Relaxed structures: AgHgAsS3

In AgHgAsS3, every Hg atom was replaced by Mg, Mn, Cu or Sr. Each began in the structure of AgHgAsS3, and the atoms and the lattice relaxed within its symmetry.

AgHgAsS3 (Cc), relaxed in PBE (VASP):
{"group": "Cc", "cell": {"a": 6.783, "b": 11.5, "c": 7.911, "beta": 113.19}, "sites": [["Ag", "4a", 0.0047, 0.0274, 0.7537], ["As", "4a", 0.0257, 0.3608, 0.7908], ["Hg", "4a", 0.0351, 0.3079, 0.2929], ["S", "4a", 0.3906, 0.3815, 0.9382], ["S", "4a", 0.4208, 0.0154, 0.9162], ["S", "4a", 0.4637, 0.2796, 0.4759]]}

AgMnAsS3 (Cc), held on the lattice of AgHgAsS3, spin-polarized, relaxed in PBE (VASP):
{"group": "Cc", "cell": {"a": 6.783, "b": 11.5, "c": 7.911, "beta": 113.19}, "sites": [["Ag", "4a", 0.0246, 0.054, 0.7945], ["As", "4a", 0.0222, 0.3754, 0.7835], ["Mn", "4a", 0.0377, 0.2735, 0.2994], ["S", "4a", 0.3928, 0.3814, 0.9337], ["S", "4a", 0.4295, 0.2624, 0.4661], ["S", "4a", 0.4338, 0.0438, 0.8905]]}
